Tetragonal Pt6SbP from first principles

This crystal was built from Pt3Sb (I4/mmm) by making a 1 + 1 superlattice of Sb and As (001) planes, then replacing As by P.

Method
We optimised the atoms and lattice with plane-wave PBE in VASP, keeping the symmetry. We then ran r2SCAN (VASP) on the result. For comparison we relaxed it with the machine-learned potential PET-OMAD-S.

Computing times, on virtual CPUs of a shared server
Method | k-points | One run
PBE (VASP) | 9×9×9 | 3 min on 1 CPU
r2SCAN (VASP) | 9×9×9 | 2.3 min on 4 CPUs
PET-OMAD-S | n/a | under 1 s on 1 CPU
One run is the wall time to compute the 8-atom cell from scratch, at fixed geometry with those k-points, plus any analysis of its bands, orbitals and charges, which differs between methods.

A machine-learned potential finds that this structure, once disturbed, distorts and gains at least 121 meV per atom. The density of states is a broadened average over interpolated bands, and can be 20% or more from the value at the Fermi level itself. The formation energy's elemental references include orthorhombic P.

Structure
Tetragonal, I4mm (No. 107), with a = 3.956 Å, c = 16.957 Å
P 2a (0, 0, 0.1593)
Sb 2a (0, 0, 0.8749)
Pt 4b (0, 1/2, 0.4976), 4b (0, 1/2, 0.2420), 2a (0, 0, 0.3765), 2a (0, 0, 0.6100)

Stability
At 0 K, PET-OMAD-S finds it unstable, with imaginary vibration at the zone centre (down to 63i cm⁻¹).

Properties
Property | Method and value
Formation energy (eV/atom) | PBE gives −0.112, PET-OMAD-S gives −0.107
Volume per atom (Å³) | PBE gives 16.59, PET-OMAD-S gives 15.81
Density of states at E_F (states/eV per atom) | PBE gives 0.41, r2SCAN gives 0.34

It has no band gap in PBE, and the states at the Fermi level are mainly Pt d.